Relaxed structures: FeNi2S4

Biaxial strain was applied to FeNi2S4 in the (110) plane. Positive strain is tensile. The atoms and the rest of the lattice relaxed, so that the only stress is the imposed one.

FeNi2S4 (Fd-3m), -0.5% biaxial strain in the (110) plane, relaxed in PBEsol (VASP):
{"group": "Imma", "cell": {"a": 6.504, "b": 6.571, "c": 9.198}, "sites": [["Fe", "4e", 0, 0.25, 0.374], ["Ni", "4a", 0, 0, 0], ["Ni", "4d", 0.25, 0.25, 0.75], ["S", "8h", 0, 0.0106, 0.7545], ["S", "8i", 0.2391, 0.25, 0.9953]]}

FeNi2S4 (Fd-3m), -1% biaxial strain in the (110) plane, relaxed in PBEsol (VASP):
{"group": "Imma", "cell": {"a": 6.471, "b": 6.607, "c": 9.151}, "sites": [["Fe", "4e", 0, 0.25, 0.3729], ["Ni", "4a", 0, 0, 0], ["Ni", "4d", 0.25, 0.25, 0.75], ["S", "8h", 0, 0.011, 0.7538], ["S", "8i", 0.2383, 0.25, 0.9957]]}

FeNi2S4 (Fd-3m), -1.5% biaxial strain in the (110) plane, relaxed in PBEsol (VASP):
{"group": "Imma", "cell": {"a": 6.438, "b": 6.643, "c": 9.105}, "sites": [["Fe", "4e", 0, 0.25, 0.3717], ["Ni", "4a", 0, 0, 0], ["Ni", "4d", 0.25, 0.25, 0.75], ["S", "8h", 0, 0.0114, 0.7531], ["S", "8i", 0.2376, 0.25, 0.9962]]}

FeNi2S4 (Fd-3m), -1.5% biaxial strain in the (110) plane, other dimensions held, relaxed in PBEsol (VASP):
{"group": "Imma", "cell": {"a": 6.438, "b": 6.536, "c": 9.105}, "sites": [["Fe", "4e", 0, 0.25, 0.3733], ["Ni", "4a", 0, 0, 0], ["Ni", "4d", 0.25, 0.25, 0.75], ["S", "8h", 0, 0.0109, 0.7542], ["S", "8i", 0.2387, 0.25, 0.9956]]}
